Trigonal Ti3Mo2Ge3C8 from first principles

Ti3Mo2Ge3C8 was built from Ti3Mo2Si3C8 (P3m1; itself made from SiC by substitution) by replacing Si by Ge.

How was it computed?
r2SCAN: meta-GGA DFT (our DFT code), gave the structure
HSE06: hybrid DFT (our DFT code), relaxed for itself
PBEsol: plane-wave DFT (our DFT code), relaxed for itself

Computing times, on virtual CPUs of a shared AMD EPYC server
Method | k-points | One run
r2SCAN (our DFT code) | 11×11×2 | 96 s on 1 CPU
PBEsol (our DFT code) | 11×11×2 | 63 s on 1 CPU
SCAN (VASP) | 11×11×2 | not given
HSE06 (our DFT code) | 10×10×2 | 2.6 min on 8 CPUs
One run is the wall time to compute the 16-atom cell from scratch, at fixed geometry with those k-points, plus any analysis of its bands, orbitals and charges, which differs between methods.

The formation energy's elemental references include diamond-cubic C. HSE06 tends to make a metal's bands too wide and its moments too large, so a GGA is often nearer to measurement. The density of states is a broadened average over interpolated bands, and can be 20% or more from the value at the Fermi level itself.

Where are the atoms?
Trigonal, P3m1 (No. 156), with a = 3.245 Å, c = 22.221 Å
C 1a (0, 0, 0.3472), 1b (1/3, 2/3, 0.2189), 1b (1/3, 2/3, 0.8438), 1c (2/3, 1/3, 0.5951), 1a (0, 0, 0.9652), 1c (2/3, 1/3, 0.0913), 1a (0, 0, 0.7154), 1b (1/3, 2/3, 0.4681)
Ge 1a (0, 0, 0.8768), 1a (0, 0, 0.6226), 1b (1/3, 2/3, 0.3786)
Ti 1c (2/3, 1/3, 0.9996), 1c (2/3, 1/3, 0.5008), 1b (1/3, 2/3, 0.1236)
Mo 1b (1/3, 2/3, 0.7515), 1a (0, 0, 0.2535)

What is known of its stability?
At 0 K, r2SCAN finds no imaginary vibration at the zone centre. In r2SCAN it is unstable against its elements.

What does the calculation predict?
Property | Method and value
Formation energy (eV/atom) | r2SCAN gives 0.183, HSE06 gives 0.273, PBEsol gives 0.303
Volume per atom (Å³) | r2SCAN gives 12.66, HSE06 gives 12.51, PBEsol gives 12.49
Bulk modulus (GPa) | PBEsol gives 186
Density of states within 0.4 eV of E_F (states/eV per atom) | r2SCAN gives 0.32, HSE06 gives 0.23, PBEsol gives 0.33

It has no band gap in r2SCAN, and the states at the Fermi level are mainly Mo d and Ti d. It has none in HSE06 either.